Relaxed structures: CuAgCr2Ti2S8

A uniaxial stress strained CuAgCr2Ti2S8 along [100]. Positive strain is tensile. Indices refer to the conventional cell of the ordered crystal (Imm2). The atoms and the rest of the lattice relaxed, so that the only stress is the imposed one.

CuAgCr2Ti2S8 (Imm2), +1% uniaxial strain along [100], spin-polarized, relaxed in r2SCAN (VASP):
{"group": "Imm2", "cell": {"a": 7.159, "b": 7.189, "c": 10.021}, "sites": [["Ag", "2b", 0, 0.5, 0.1286], ["Cr", "4d", 0, 0.2503, 0.7483], ["Cu", "2a", 0, 0, 0.3731], ["S", "4c", 0.2187, 0, 0.7612], ["S", "4c", 0.2348, 0.5, 0.7447], ["S", "4d", 0, 0.2271, 0.9871], ["S", "4d", 0, 0.2625, 0.5031], ["Ti", "4c", 0.2465, 0.5, 0.5048]]}

CuAgCr2Ti2S8 (Imm2), +1% uniaxial strain along [100], spin-polarized, relaxed in PBEsol (VASP):
{"group": "Imm2", "cell": {"a": 7.031, "b": 7.108, "c": 9.873}, "sites": [["Ag", "2b", 0, 0.5, 0.1271], ["Cr", "4d", 0, 0.2515, 0.7452], ["Cu", "2a", 0, 0, 0.3748], ["S", "4c", 0.2168, 0, 0.7602], ["S", "4c", 0.2346, 0.5, 0.7482], ["S", "4d", 0, 0.2286, 0.9842], ["S", "4d", 0, 0.2604, 0.5025], ["Ti", "4c", 0.2442, 0.5, 0.5088]]}

CuAgCr2Ti2S8 (Imm2), +2% uniaxial strain along [100], spin-polarized, relaxed in r2SCAN (VASP):
{"group": "Imm2", "cell": {"a": 7.178, "b": 7.23, "c": 9.974}, "sites": [["Ag", "2b", 0, 0.5, 0.6192], ["Cr", "4c", 0.2496, 0.5, 0.0017], ["Cu", "2a", 0, 0, 0.878], ["S", "4c", 0.2264, 0, 0.2619], ["S", "4c", 0.2365, 0.5, 0.2479], ["S", "4d", 0, 0.2173, 0.4898], ["S", "4d", 0, 0.2662, 0.0047], ["Ti", "4d", 0, 0.2534, 0.2455]]}

CuAgCr2Ti2S8 (Imm2), +2% uniaxial strain along [100], spin-polarized, relaxed in PBEsol (VASP):
{"group": "Imm2", "cell": {"a": 7.096, "b": 7.101, "c": 9.824}, "sites": [["Ag", "2b", 0, 0.5, 0.6208], ["Cr", "4c", 0.2485, 0.5, 0.0047], ["Cu", "2a", 0, 0, 0.8766], ["S", "4c", 0.2276, 0, 0.2646], ["S", "4c", 0.2386, 0.5, 0.2486], ["S", "4d", 0, 0.2154, 0.4909], ["S", "4d", 0, 0.2666, 0.001], ["Ti", "4d", 0, 0.2559, 0.2415]]}

CuAgCr2Ti2S8 (Imm2), +3% uniaxial strain along [100], spin-polarized, relaxed in r2SCAN (VASP):
{"group": "Imm2", "cell": {"a": 7.168, "b": 7.301, "c": 9.926}, "sites": [["Ag", "2b", 0, 0.5, 0.6168], ["Cr", "4c", 0.2495, 0.5, 0.0017], ["Cu", "2a", 0, 0, 0.8791], ["S", "4c", 0.2256, 0, 0.2608], ["S", "4c", 0.2354, 0.5, 0.2489], ["S", "4d", 0, 0.2158, 0.4909], ["S", "4d", 0, 0.2672, 0.004], ["Ti", "4d", 0, 0.2532, 0.2457]]}

CuAgCr2Ti2S8 (Imm2), +3% uniaxial strain along [100], spin-polarized, relaxed in PBEsol (VASP):
{"group": "Imm2", "cell": {"a": 7.083, "b": 7.171, "c": 9.776}, "sites": [["Ag", "2b", 0, 0.5, 0.6186], ["Cr", "4c", 0.2485, 0.5, 0.0046], ["Cu", "2a", 0, 0, 0.8783], ["S", "4c", 0.2267, 0, 0.2633], ["S", "4c", 0.2378, 0.5, 0.2496], ["S", "4d", 0, 0.2141, 0.492], ["S", "4d", 0, 0.2677, 0.0003], ["Ti", "4d", 0, 0.2562, 0.2417]]}

CuAgCr2Ti2S8 (Imm2), +3% uniaxial strain along [100], other dimensions held, spin-polarized, relaxed in r2SCAN (VASP):
{"group": "Imm2", "cell": {"a": 7.2, "b": 7.301, "c": 10.066}, "sites": [["Ag", "2b", 0, 0.5, 0.618], ["Cr", "4c", 0.25, 0, 0.5015], ["Cu", "2a", 0, 0, 0.8788], ["S", "4c", 0.2262, 0, 0.2623], ["S", "4c", 0.2359, 0.5, 0.2474], ["S", "4d", 0, 0.2171, 0.4889], ["S", "4d", 0, 0.2664, 0.006], ["Ti", "4d", 0, 0.253, 0.2456]]}

CuAgCr2Ti2S8 (Imm2), +3% uniaxial strain along [100], other dimensions held, spin-polarized, relaxed in PBEsol (VASP):
{"group": "Imm2", "cell": {"a": 7.121, "b": 7.171, "c": 9.92}, "sites": [["Ag", "2b", 0, 0.5, 0.6201], ["Cr", "4c", 0.2492, 0.5, 0.0043], ["Cu", "2a", 0, 0, 0.8774], ["S", "4c", 0.2273, 0, 0.265], ["S", "4c", 0.2382, 0.5, 0.2479], ["S", "4d", 0, 0.2154, 0.4901], ["S", "4d", 0, 0.2665, 0.0024], ["Ti", "4d", 0, 0.2556, 0.2416]]}
